Relaxed structures: MgB2S4

In MgB2S4, every S atom was replaced by O, Se or Te. Each began in the structure of MgB2S4, and the atoms and the lattice relaxed within its symmetry.

MgB2S4 (I4/m), relaxed in PBEsol (VASP):
{"group": "I4/m", "cell": {"a": 6.753, "c": 5.146}, "sites": [["B", "4d", 0, 0.5, 0.25], ["Mg", "2a", 0, 0, 0], ["S", "8h", 0.1471, 0.3471, 0]]}

MgB2S4 (I4/m), relaxed in LDA (GPAW):
{"group": "I4/m", "cell": {"a": 6.665, "c": 5.107}, "sites": [["B", "4d", 0, 0.5, 0.25], ["Mg", "2a", 0, 0, 0], ["S", "8h", 0.1498, 0.3471, 0]]}

MgB2S4 (I4/m), relaxed in B3LYP (VASP):
{"group": "I4/m", "cell": {"a": 7.032, "c": 5.245}, "sites": [["B", "4d", 0, 0.5, 0.25], ["Mg", "2a", 0, 0, 0], ["S", "8h", 0.1271, 0.3426, 0]]}

MgB2S4 (I4/m), relaxed in HSE06 (VASP):
{"group": "I4/m", "cell": {"a": 6.861, "c": 5.178}, "sites": [["B", "4d", 0, 0.5, 0.25], ["Mg", "2a", 0, 0, 0], ["S", "8h", 0.1374, 0.3453, 0]]}

MgB2O4 (I4/m), relaxed in PBEsol (VASP):
{"group": "I4/m", "cell": {"a": 5.706, "c": 4.065}, "sites": [["B", "4d", 0, 0.5, 0.25], ["Mg", "2a", 0, 0, 0], ["O", "8h", 0.0993, 0.3382, 0]]}

MgB2O4 (I4/m), relaxed in LDA (GPAW):
{"group": "I4/m", "cell": {"a": 5.583, "c": 4.025}, "sites": [["B", "4d", 0, 0.5, 0.25], ["Mg", "2a", 0, 0, 0], ["O", "8h", 0.1077, 0.3405, 0]]}

MgB2O4 (I4/m), relaxed in B3LYP (VASP):
{"group": "I4/m", "cell": {"a": 5.879, "c": 4.081}, "sites": [["B", "4d", 0, 0.5, 0.25], ["Mg", "2a", 0, 0, 0], ["O", "8h", 0.0745, 0.333, 0]]}

MgB2Se4 (I4/m), relaxed in PBEsol (VASP):
{"group": "I4/m", "cell": {"a": 7.109, "c": 5.487}, "sites": [["B", "4d", 0, 0.5, 0.25], ["Mg", "2a", 0, 0, 0], ["Se", "8h", 0.1532, 0.3453, 0]]}

MgB2Se4 (I4/m), relaxed in LDA (GPAW):
{"group": "I4/m", "cell": {"a": 7.013, "c": 5.438}, "sites": [["B", "4d", 0, 0.5, 0.25], ["Mg", "2a", 0, 0, 0], ["Se", "8h", 0.1546, 0.6555, 0.5]]}

MgB2Se4 (I4/m), relaxed in B3LYP (VASP):
{"group": "I4/m", "cell": {"a": 7.442, "c": 5.606}, "sites": [["B", "4d", 0, 0.5, 0.25], ["Mg", "2a", 0, 0, 0], ["Se", "8h", 0.1316, 0.3404, 0]]}

MgB2Se4 (I4/m), relaxed in HSE06 (VASP):
{"group": "I4/m", "cell": {"a": 7.227, "c": 5.522}, "sites": [["B", "4d", 0, 0.5, 0.25], ["Mg", "2a", 0, 0, 0], ["Se", "8h", 0.1428, 0.3434, 0]]}

MgB2Te4 (I4/m), relaxed in PBEsol (VASP):
{"group": "I4/m", "cell": {"a": 7.651, "c": 6.016}, "sites": [["B", "4d", 0, 0.5, 0.25], ["Mg", "2a", 0, 0, 0], ["Te", "8h", 0.1553, 0.661, 0.5]]}

MgB2Te4 (I4/m), relaxed in LDA (GPAW):
{"group": "I4/m", "cell": {"a": 7.555, "c": 5.954}, "sites": [["B", "4d", 0, 0.5, 0.25], ["Mg", "2a", 0, 0, 0], ["Te", "8h", 0.1551, 0.662, 0.5]]}

MgB2Te4 (I4/m), relaxed in B3LYP (VASP):
{"group": "I4/m", "cell": {"a": 8.094, "c": 6.186}, "sites": [["B", "4d", 0, 0.5, 0.25], ["Mg", "2a", 0, 0, 0], ["Te", "8h", 0.1358, 0.3394, 0]]}

MgB2Te4 (I4/m), relaxed in HSE06 (VASP):
{"group": "I4/m", "cell": {"a": 7.797, "c": 6.074}, "sites": [["B", "4d", 0, 0.5, 0.25], ["Mg", "2a", 0, 0, 0], ["Te", "8h", 0.1496, 0.343, 0]]}

MgB2Se4 (I4/m), held on the lattice of MgB2S4, relaxed in r2SCAN (VASP):
{"group": "I4/m", "cell": {"a": 6.85, "c": 5.191}, "sites": [["B", "4d", 0, 0.5, 0.25], ["Mg", "2a", 0, 0, 0], ["Se", "8h", 0.1554, 0.6672, 0.5]]}

MgB2Se4 (I4/m), held on the lattice of MgB2S4, relaxed in PBEsol (VASP):
{"group": "I4/m", "cell": {"a": 6.753, "c": 5.146}, "sites": [["B", "4d", 0, 0.5, 0.25], ["Mg", "2a", 0, 0, 0], ["Se", "8h", 0.1532, 0.6754, 0.5]]}

MgB2Se4 (I4/m), held on the lattice of MgB2S4, relaxed in LDA (GPAW):
{"group": "I4/m", "cell": {"a": 6.665, "c": 5.107}, "sites": [["B", "4d", 0, 0.5, 0.25], ["Mg", "2a", 0, 0, 0], ["Se", "8h", 0.1533, 0.6768, 0.5]]}

MgB2Se4 (I4/m), held on the lattice of MgB2S4, relaxed in B3LYP (VASP):
{"group": "I4/m", "cell": {"a": 7.033, "c": 5.245}, "sites": [["B", "4d", 0, 0.5, 0.25], ["Mg", "2a", 0, 0, 0], ["Se", "8h", 0.1565, 0.3424, 0]]}

MgB2Se4 (I4/m), held on the lattice of MgB2S4, relaxed in HSE06 (VASP):
{"group": "I4/m", "cell": {"a": 6.861, "c": 5.179}, "sites": [["B", "4d", 0, 0.5, 0.25], ["Mg", "2a", 0, 0, 0], ["Se", "8h", 0.1549, 0.666, 0.5]]}
